Relaxed structures: MnAl12

In MnAl12, one Al atom in 24 was replaced by Si, Ni or Ge. All runs used one cell of 26 atoms, in which the atoms and the lattice relaxed.

Si substituting for Al in MnAl12 (Im-3), 1 in 24, relaxed in r2SCAN (VASP):
26
Lattice="0 -7.386 0 0.0255 0 7.4214 -7.3731 0 -0.0255" pbc="T T T"
Al -2.24 -6.011 -0.005
Al -2.24 -1.375 -0.005
Al -7.363 -5.141 1.352
Al -7.363 -2.245 1.352
Al -5.049 -3.693 1.465
Al -2.301 -3.693 1.465
Al -5.994 0 2.219
Al -1.373 0 2.247
Al -3.685 -5.934 2.319
Al -3.685 -1.452 2.319
Al -5.92 -5.08 3.691
Al -1.44 -5.067 3.716
Al -5.92 -2.306 3.691
Al -1.44 -2.319 3.716
Mn -3.699 -3.693 3.754
Al -3.661 -5.936 5.086
Al -3.661 -1.45 5.086
Al -1.336 0 5.149
Al -5.962 0 5.15
Si -5.086 -3.693 5.866
Al -7.341 -5.13 6.008
Al -2.325 -3.693 5.993
Al -7.341 -2.256 6.008
Al -5.092 -5.971 7.383
Al -5.092 -1.415 7.383
Mn -7.33 0 7.385

Si substituting for Al in MnAl12 (Im-3), 1 in 24, relaxed in PBEsol (VASP):
26
Lattice="0 -7.4052 0 0.0292 0 7.4313 -7.3894 0 -0.0292" pbc="T T T"
Al -2.25 -6.031 -0.005
Al -2.25 -1.374 -0.005
Al -7.377 -5.151 1.347
Al -7.377 -2.255 1.347
Al -5.053 -3.703 1.445
Al -2.308 -3.703 1.464
Al -6.011 0 2.225
Al -3.692 -5.954 2.324
Al -3.692 -1.451 2.324
Al -1.373 0 2.255
Al -5.936 -5.087 3.692
Al -1.437 -5.076 3.722
Al -5.936 -2.318 3.692
Al -1.437 -2.329 3.722
Mn -3.705 -3.703 3.758
Al -3.667 -5.957 5.086
Al -3.667 -1.448 5.086
Al -5.976 0 5.149
Al -1.332 0 5.151
Si -5.086 -3.703 5.874
Al -7.354 -5.138 6.017
Al -2.339 -3.703 6.011
Al -7.354 -2.267 6.017
Al -5.095 -5.992 7.39
Al -5.095 -1.413 7.39
Mn -7.343 0 7.391

Ni substituting for Al in MnAl12 (Im-3), 1 in 24, relaxed in r2SCAN (VASP):
26
Lattice="0 -7.3352 0 -0.0308 0 7.3946 -7.359 0 0.0308" pbc="T T T"
Mn -7.35 0 0.031
Al -7.348 -5.111 1.429
Al -5.038 -3.668 1.39
Al -7.348 -2.224 1.429
Al -2.298 -3.668 1.465
Al -3.684 -5.892 2.331
Al -3.684 -1.443 2.331
Al -5.981 0 2.265
Al -1.357 0 2.267
Mn -3.648 -3.668 3.624
Al -1.445 -5.019 3.733
Al -1.445 -2.316 3.733
Al -5.906 -4.978 3.77
Al -5.906 -2.358 3.77
Al -3.737 -5.834 5.077
Al -3.737 -1.501 5.077
Al -6.044 0 5.161
Al -1.389 0 5.173
Ni -5.164 -3.668 5.937
Al -2.525 -3.668 6.009
Al -7.345 -5.034 6.082
Al -7.345 -2.301 6.082
Al -2.249 -5.98 7.399
Al -5.145 -5.932 7.368
Al -5.145 -1.403 7.368
Al -2.249 -1.355 7.399

Ni substituting for Al in MnAl12 (Im-3), 1 in 24, relaxed in PBEsol (VASP):
26
Lattice="0 -7.3556 0 -0.0339 0 7.4013 -7.3747 0 0.0338" pbc="T T T"
Mn -7.365 0 0.033
Al -7.361 -5.122 1.433
Al -5.043 -3.678 1.368
Al -7.361 -2.234 1.433
Al -2.305 -3.678 1.466
Al -3.693 -5.912 2.336
Al -3.693 -1.444 2.336
Al -5.997 0 2.274
Al -1.356 0 2.279
Mn -3.658 -3.678 3.625
Al -1.446 -5.027 3.741
Al -1.446 -2.328 3.741
Al -5.92 -4.986 3.779
Al -5.92 -2.37 3.779
Al -3.746 -5.855 5.078
Al -3.746 -1.5 5.078
Al -6.066 0 5.162
Al -1.392 0 5.173
Ni -5.176 -3.678 5.943
Al -2.56 -3.678 6.028
Al -7.362 -5.04 6.098
Al -7.362 -2.316 6.098
Al -5.153 -5.953 7.372
Al -2.259 -6.001 7.407
Al -5.153 -1.403 7.372
Al -2.259 -1.355 7.407

Ge substituting for Al in MnAl12 (Im-3), 1 in 24, relaxed in r2SCAN (VASP):
26
Lattice="0 -7.4066 0 0.0129 0 7.4434 -7.3891 0 -0.0129" pbc="T T T"
Al -5.13 -6.013 -0.009
Al -5.13 -1.393 -0.009
Al -7.382 -5.159 1.364
Al -7.382 -2.248 1.364
Al -5.068 -3.703 1.508
Al -2.308 -3.703 1.463
Al -6.016 0 2.243
Al -1.38 0 2.244
Al -3.693 -5.95 2.33
Al -3.693 -1.457 2.33
Al -5.939 -5.099 3.708
Al -1.447 -5.083 3.717
Mn -3.69 -3.703 3.741
Al -5.939 -2.307 3.708
Al -1.447 -2.323 3.717
Al -3.669 -5.962 5.101
Al -3.669 -1.445 5.101
Al -5.979 0 5.179
Al -1.353 0 5.158
Al -0.001 -5.174 6.044
Ge -5.112 -3.703 5.979
Al -2.314 -3.703 5.995
Al -0.001 -2.233 6.044
Al -2.237 -6.026 7.437
Al -2.237 -1.381 7.437
Mn -7.362 0 7.417

Ge substituting for Al in MnAl12 (Im-3), 1 in 24, relaxed in PBEsol (VASP):
26
Lattice="0 -7.4257 0 0.0156 0 7.4525 -7.4038 0 -0.0155" pbc="T T T"
Al -5.135 -6.035 -0.011
Al -5.135 -1.391 -0.011
Al -7.395 -5.168 1.358
Al -7.395 -2.258 1.358
Al -5.072 -3.713 1.494
Al -2.316 -3.713 1.46
Al -3.699 -5.969 2.336
Al -3.699 -1.456 2.336
Al -6.032 0 2.253
Al -1.379 0 2.251
Al -5.954 -5.105 3.712
Al -1.444 -5.092 3.721
Mn -3.695 -3.713 3.743
Al -5.954 -2.321 3.712
Al -1.444 -2.334 3.721
Al -3.676 -5.981 5.1
Al -3.676 -1.445 5.1
Al -5.993 0 5.178
Al -1.349 0 5.158
Ge -5.11 -3.713 5.99
Al -2.328 -3.713 6.011
Al 0.001 -5.18 6.056
Al 0.001 -2.245 6.056
Al -2.244 -6.047 7.446
Al -2.244 -1.379 7.446
Mn -7.373 0 7.423
